Relaxed structures: HfZrSi2O8

One point defect at a time was put into HfZrSi2O8: Si vacancy (site 1 of 2); Si vacancy (site 2 of 2). The perfect cell has 36 atoms. Its lattice was held, and the atoms relaxed.

A neutral Si vacancy (site 1 of 2) in HfZrSi2O8 (I-4m2), 36-atom cell, spin-polarized, relaxed in PBE (Quantum ESPRESSO):
{"group": "I-4m2", "cell": {"a": 6.66, "c": 18.055}, "sites": [["Hf", "2c", 0, 0.5, 0.25], ["Hf", "4f", 0, 0.5, 0.5855], ["O", "8i", 0, 0.1838, 0.8933], ["O", "8i", 0, 0.1845, 0.227], ["O", "8i", 0, 0.1852, 0.56], ["O", "8i", 0, 0.3157, 0.0233], ["O", "8i", 0, 0.3161, 0.6837], ["O", "8i", 0, 0.3168, 0.356], ["Si", "2b", 0, 0, 0.5], ["Si", "4e", 0, 0, 0.1669], ["Si", "4f", 0, 0.5, 0.0832], ["Zr", "2a", 0, 0, 0], ["Zr", "4e", 0, 0, 0.3314]]}
